Relaxed structures: SrN2

In SrN2, every Sr atom was replaced by Ca or Ba. Each began in the structure of SrN2, and the atoms and the lattice relaxed within its symmetry.

SrN2 (I4/mmm), relaxed in r2SCAN (VASP):
{"group": "I4/mmm", "cell": {"a": 3.81, "c": 6.287}, "sites": [["N", "4e", 0, 0, 0.4006], ["Sr", "2a", 0, 0, 0]]}

SrN2 (I4/mmm), relaxed in LDA (GPAW):
{"group": "I4/mmm", "cell": {"a": 3.725, "c": 6.173}, "sites": [["N", "4e", 0, 0, 0.3998], ["Sr", "2a", 0, 0, 0]]}

SrN2 (I4/mmm), relaxed in r2SCAN+rVV10 (VASP):
{"group": "I4/mmm", "cell": {"a": 3.789, "c": 6.274}, "sites": [["N", "4e", 0, 0, 0.4004], ["Sr", "2a", 0, 0, 0]]}

SrN2 (I4/mmm), relaxed in MS-B86bl (VASP):
{"group": "I4/mmm", "cell": {"a": 3.87, "c": 6.331}, "sites": [["N", "4e", 0, 0, 0.4007], ["Sr", "2a", 0, 0, 0]]}

CaN2 (I4/mmm), relaxed in r2SCAN (VASP):
{"group": "I4/mmm", "cell": {"a": 3.578, "c": 5.968}, "sites": [["Ca", "2a", 0, 0, 0], ["N", "4e", 0, 0, 0.395]]}

CaN2 (I4/mmm), relaxed in LDA (GPAW):
{"group": "I4/mmm", "cell": {"a": 3.497, "c": 5.856}, "sites": [["Ca", "2a", 0, 0, 0], ["N", "4e", 0, 0, 0.3941]]}

CaN2 (I4/mmm), relaxed in r2SCAN+rVV10 (VASP):
{"group": "I4/mmm", "cell": {"a": 3.559, "c": 5.957}, "sites": [["Ca", "2a", 0, 0, 0], ["N", "4e", 0, 0, 0.3948]]}

CaN2 (I4/mmm), relaxed in MS-B86bl (VASP):
{"group": "I4/mmm", "cell": {"a": 3.64, "c": 6.021}, "sites": [["Ca", "2a", 0, 0, 0], ["N", "4e", 0, 0, 0.3952]]}

BaN2 (I4/mmm), relaxed in r2SCAN (VASP):
{"group": "I4/mmm", "cell": {"a": 4.082, "c": 6.623}, "sites": [["Ba", "2a", 0, 0, 0], ["N", "4e", 0, 0, 0.4068]]}

BaN2 (I4/mmm), relaxed in LDA (GPAW):
{"group": "I4/mmm", "cell": {"a": 3.998, "c": 6.531}, "sites": [["Ba", "2a", 0, 0, 0], ["N", "4e", 0, 0, 0.4065]]}

BaN2 (I4/mmm), relaxed in r2SCAN+rVV10 (VASP):
{"group": "I4/mmm", "cell": {"a": 4.055, "c": 6.605}, "sites": [["Ba", "2a", 0, 0, 0], ["N", "4e", 0, 0, 0.4065]]}

BaN2 (I4/mmm), relaxed in MS-B86bl (VASP):
{"group": "I4/mmm", "cell": {"a": 4.13, "c": 6.646}, "sites": [["Ba", "2a", 0, 0, 0], ["N", "4e", 0, 0, 0.4066]]}

BaN2 (I4/mmm), held on the lattice of SrN2, relaxed in r2SCAN (VASP):
{"group": "I4/mmm", "cell": {"a": 3.81, "c": 6.288}, "sites": [["Ba", "2a", 0, 0, 0], ["N", "4e", 0, 0, 0.4025]]}

BaN2 (I4/mmm), held on the lattice of SrN2, relaxed in PBEsol (VASP):
{"group": "I4/mmm", "cell": {"a": 3.776, "c": 6.23}, "sites": [["Ba", "2a", 0, 0, 0], ["N", "4e", 0, 0, 0.4016]]}

BaN2 (I4/mmm), held on the lattice of SrN2, relaxed in LDA (GPAW):
{"group": "I4/mmm", "cell": {"a": 3.725, "c": 6.173}, "sites": [["Ba", "2a", 0, 0, 0], ["N", "4e", 0, 0, 0.4019]]}

BaN2 (I4/mmm), held on the lattice of SrN2, relaxed in r2SCAN+rVV10 (VASP):
{"group": "I4/mmm", "cell": {"a": 3.789, "c": 6.274}, "sites": [["Ba", "2a", 0, 0, 0], ["N", "4e", 0, 0, 0.4023]]}

BaN2 (I4/mmm), held on the lattice of SrN2, relaxed in MS-B86bl (VASP):
{"group": "I4/mmm", "cell": {"a": 3.87, "c": 6.331}, "sites": [["Ba", "2a", 0, 0, 0], ["N", "4e", 0, 0, 0.4024]]}
